Relaxed structures: Ti2P

In Ti2P, every Ti atom was replaced by Ni or Ta. Each began in the structure of Ti2P, and the atoms and the lattice relaxed within its symmetry.

Ti2P (P-62m), relaxed in r2SCAN (our DFT code):
{"group": "P-62m", "cell": {"a": 6.6, "c": 3.505}, "sites": [["P", "1a", 0, 0, 0], ["P", "2d", "1/3", "2/3", 0.5], ["Ti", "3f", 0, 0.592, 0], ["Ti", "3g", 0, 0.2538, 0.5]]}

Ti2P (P-62m), relaxed in LDA (Quantum ESPRESSO):
{"group": "P-62m", "cell": {"a": 6.507, "c": 3.434}, "sites": [["P", "1a", 0, 0, 0], ["P", "2d", "1/3", "2/3", 0.5], ["Ti", "3f", 0, 0.5915, 0], ["Ti", "3g", 0, 0.2548, 0.5]]}

Ti2P (P-62m), relaxed in MS-B86bl (VASP):
{"group": "P-62m", "cell": {"a": 6.614, "c": 3.514}, "sites": [["P", "1a", 0, 0, 0], ["P", "2d", "1/3", "2/3", 0.5], ["Ti", "3f", 0, 0.592, 0], ["Ti", "3g", 0, 0.254, 0.5]]}

Ti2P (P-62m), relaxed in revTPSS (VASP):
{"group": "P-62m", "cell": {"a": 6.58, "c": 3.476}, "sites": [["P", "1a", 0, 0, 0], ["P", "2d", "1/3", "2/3", 0.5], ["Ti", "3f", 0, 0.5919, 0], ["Ti", "3g", 0, 0.2543, 0.5]]}

Ni2P (P-62m), relaxed in r2SCAN (our DFT code):
{"group": "P-62m", "cell": {"a": 5.813, "c": 3.349}, "sites": [["Ni", "3f", 0, 0.5996, 0], ["Ni", "3g", 0, 0.2591, 0.5], ["P", "1a", 0, 0, 0], ["P", "2d", "1/3", "2/3", 0.5]]}

Ni2P (P-62m), relaxed in LDA (Quantum ESPRESSO):
{"group": "P-62m", "cell": {"a": 5.768, "c": 3.276}, "sites": [["Ni", "3f", 0, 0.6009, 0], ["Ni", "3g", 0, 0.2601, 0.5], ["P", "1a", 0, 0, 0], ["P", "2d", "1/3", "2/3", 0.5]]}

Ni2P (P-62m), relaxed in MS-B86bl (VASP):
{"group": "P-62m", "cell": {"a": 5.827, "c": 3.316}, "sites": [["Ni", "3f", 0, 0.5984, 0], ["Ni", "3g", 0, 0.2587, 0.5], ["P", "1a", 0, 0, 0], ["P", "2d", "1/3", "2/3", 0.5]]}

Ni2P (P-62m), relaxed in revTPSS (VASP):
{"group": "P-62m", "cell": {"a": 5.818, "c": 3.289}, "sites": [["Ni", "3f", 0, 0.5982, 0], ["Ni", "3g", 0, 0.2588, 0.5], ["P", "1a", 0, 0, 0], ["P", "2d", "1/3", "2/3", 0.5]]}

Ta2P (P-62m), unstable to distortion according to a learned potential, relaxed in PBEsol (our DFT code):
{"group": "P-62m", "cell": {"a": 6.907, "c": 3.326}, "sites": [["P", "1a", 0, 0, 0], ["P", "2d", "1/3", "2/3", 0.5], ["Ta", "3f", 0, 0.5981, 0], ["Ta", "3g", 0, 0.2588, 0.5]]}

Ta2P (P-62m), unstable to distortion according to a learned potential, relaxed in revTPSS (VASP):
{"group": "P-62m", "cell": {"a": 6.92, "c": 3.325}, "sites": [["P", "1a", 0, 0, 0], ["P", "2d", "1/3", "2/3", 0.5], ["Ta", "3f", 0, 0.5988, 0], ["Ta", "3g", 0, 0.2586, 0.5]]}
